Crystal record: TiSn4S10 (C2/m)

The starting structure is that of SnS2 (P-3m1), with 1/5 of the Sn replaced by Ti in one ordered arrangement.

Method
The geometry is from PBE+D3(BJ) (GPAW, 550 eV cutoff) under symmetry constraints. Single-point runs followed with LAK (VASP). Values from the machine-learned potential PET-MAD-S 1.6+D3(BJ) follow a separate relaxation.

Computing times, on virtual CPUs of a shared server
Method | k-points | One run
PBE+D3(BJ) (GPAW) | 7×3×7 | 8.2 min on 8 CPUs
LAK (VASP) | 7×3×7 | not given
PET-MAD-S 1.6+D3(BJ) | n/a | under 1 s on 1 CPU
One run is the wall time to compute the 15-atom cell from scratch, at fixed geometry with those k-points, plus any analysis of its bands, orbitals and charges, which differs between methods.

The formation energy's elemental references include the S8 molecule.

Structure
data_TiSn4S10
_symmetry_space_group_name_H-M 'C2/m'
_symmetry_Int_Tables_number 12
_cell_length_a 21.942
_cell_length_b 3.61
_cell_length_c 8.572
_cell_angle_alpha 90
_cell_angle_beta 106.56
_cell_angle_gamma 90
loop_
_atom_site_label
_atom_site_fract_x
_atom_site_fract_y
_atom_site_fract_z
S1 0.5789 0 0.0869
S2 0.2143 0 0.3118
S3 0.0125 0 0.723
S4 0.3866 0 0.4859
S5 0.816 0 0.1103
Ti1 0 0 0
Sn1 0.402 0 0.1966
Sn2 0.1994 0 0.6002

Properties
Band gap (eV): PBE+D3(BJ) gives 0.38, LAK gives 0.87
Formation energy (eV/atom): PBE+D3(BJ) gives −0.692, PET-MAD-S 1.6+D3(BJ) gives −0.783
Volume per atom (Å³): PBE+D3(BJ) gives 21.69, PET-MAD-S 1.6+D3(BJ) gives 22.29
Bulk modulus (GPa): PET-MAD-S 1.6+D3(BJ) gives 38

In PBE+D3(BJ) the gap is indirect; the valence edge is mainly S p; the conduction edge is mainly Ti d, S p and Sn s. Local-orbital LDA in the program CP2K disagrees on the band gap, giving 0.03 eV.

Stability
At 0 K, PET-MAD-S 1.6+D3(BJ) finds it unstable, with imaginary vibration at the zone centre (down to 27i cm⁻¹).